Orthorhombic Sr4PdAu3 from first principles

The starting structure is a calculated one from the Alexandria database (agm003554578).

Method
VASP relaxed the cell in r2SCAN, with PBE PAW potentials (Sr_sv, Pd, Au), a 450 eV cutoff, Gaussian smearing of 0.1 eV. That geometry also served for the hybrid HSE06 (VASP). A copy was also relaxed with PBEsol (VASP).

Computing times, on virtual CPUs of a shared Intel Xeon server
Method | k-points | One run
r2SCAN (VASP) | 9×9×4 | not given
r2SCAN (GPAW) | 9×9×4 | 5.1 min on 8 CPUs
PBEsol (VASP) | 9×9×4 | not given
TM (VASP) | 9×9×4 | not given
HSE06 (VASP) | 8×8×4 | not given
One run is the wall time to compute the 8-atom cell from scratch, at fixed geometry with those k-points, plus any analysis of its bands, orbitals and charges, which differs between methods. HSE06 (VASP) takes its exact exchange from every second k-point along each axis.

HSE06 tends to make a metal's bands too wide and its moments too large, so a GGA is often nearer to measurement. The density of states is a broadened average over interpolated bands, and can be 20% or more from the value at the Fermi level itself. The k-mesh alone can make changes of about 3% in the density of states, so its trend here is hardly resolved.

Structure
{"space_group": "Pmm2 (No. 25)", "abc_angstrom": [4.315, 4.67, 11.523], "angles": [90, 90, 90], "sites": [["Sr", "1a", 0, 0, 0.0001], ["Sr", "1b", 0, 0.5, 0.2855], ["Sr", "1c", 0.5, 0, 0.511], ["Sr", "1d", 0.5, 0.5, 0.782], ["Pd", "1a", 0, 0, 0.7168], ["Au", "1b", 0, 0.5, 0.5714], ["Au", "1c", 0.5, 0, 0.2208], ["Au", "1d", 0.5, 0.5, 0.0683]]}

Stability
At 0 K, the machine-learned potential MACE-MPA-0 finds no imaginary vibration in a supercell of 64 atoms.

Properties
Property | Method and value
Formation energy (eV/atom) | r2SCAN gives −0.784, PBEsol gives −0.687
Volume per atom (Å³) | r2SCAN gives 29.03, PBEsol gives 27.98
Density of states at E_F (states/eV per atom) | r2SCAN gives 0.47, HSE06 gives 0.39, PBEsol gives 0.48

It has no band gap in r2SCAN. It has none in HSE06 either.